Relaxed structures: Ni3AgCu2Sn2

The amount of Zn in Ni3AgCu2Sn2 was varied, by putting it in place of one Cu atom (next to 8 Ni and 4 Sn) in cells of 32 and 16 atoms. In each cell the atoms and the lattice relaxed.

Zn substituting for Cu (next to 8 Ni and 4 Sn) in Ni3AgCu2Sn2 (Cmmm), 12.5% Zn, relaxed in PBE:
{"group": "Cmmm", "cell": {"a": 8.147, "b": 14.171, "c": 8.087}, "sites": [["Ag", "8n", 0, 0.1255, 0.2549], ["Cu", "2a", 0, 0, 0], ["Cu", "2b", 0, 0.5, 0], ["Cu", "2d", 0, 0, 0.5], ["Cu", "8m", 0.25, 0.25, 0.2604], ["Ni", "8n", 0, 0.3755, 0.2492], ["Ni", "8p", 0.2414, 0.1333, 0], ["Ni", "8q", 0.248, 0.3878, 0.5], ["Sn", "4i", 0, 0.2625, 0], ["Sn", "4j", 0, 0.2649, 0.5], ["Sn", "8o", 0.2344, 0.5, 0.2341], ["Zn", "2c", 0, 0.5, 0.5]]}

Zn substituting for Cu (next to 8 Ni and 4 Sn) in Ni3AgCu2Sn2 (Cmmm), 12.5% Zn, relaxed in r2SCAN:
{"group": "Cmmm", "cell": {"a": 8.057, "b": 13.951, "c": 8.009}, "sites": [["Ag", "8n", 0, 0.1252, 0.2454], ["Cu", "2a", 0, 0, 0], ["Cu", "2c", 0, 0.5, 0.5], ["Cu", "2d", 0, 0, 0.5], ["Cu", "8m", 0.25, 0.25, 0.2401], ["Ni", "8n", 0, 0.3752, 0.2502], ["Ni", "8p", 0.2483, 0.3877, 0], ["Ni", "8q", 0.2413, 0.1333, 0.5], ["Sn", "4i", 0, 0.2645, 0], ["Sn", "4j", 0, 0.2629, 0.5], ["Sn", "8o", 0.2337, 0.5, 0.2656], ["Zn", "2b", 0, 0.5, 0]]}

Zn substituting for Cu (next to 8 Ni and 4 Sn) in Ni3AgCu2Sn2 (Cmmm), 25% Zn, relaxed in PBE:
{"group": "Cmmm", "cell": {"a": 8.648, "b": 12.499, "c": 4.336}, "sites": [["Ag", "4i", 0, 0.1235, 0], ["Cu", "2d", 0, 0, 0.5], ["Cu", "4e", 0.25, 0.25, 0], ["Ni", "4i", 0, 0.3723, 0], ["Ni", "8q", 0.2452, 0.1236, 0.5], ["Sn", "4g", 0.2321, 0.5, 0], ["Sn", "4j", 0, 0.2606, 0.5], ["Zn", "2c", 0, 0.5, 0.5]]}

Zn substituting for Cu (next to 8 Ni and 4 Sn) in Ni3AgCu2Sn2 (Cmmm), 25% Zn, relaxed in r2SCAN:
{"group": "Cmmm", "cell": {"a": 8.544, "b": 12.35, "c": 4.28}, "sites": [["Ag", "4i", 0, 0.1235, 0], ["Cu", "2d", 0, 0, 0.5], ["Cu", "4e", 0.25, 0.25, 0], ["Ni", "4i", 0, 0.3725, 0], ["Ni", "8q", 0.2452, 0.1236, 0.5], ["Sn", "4g", 0.2319, 0.5, 0], ["Sn", "4j", 0, 0.2609, 0.5], ["Zn", "2c", 0, 0.5, 0.5]]}
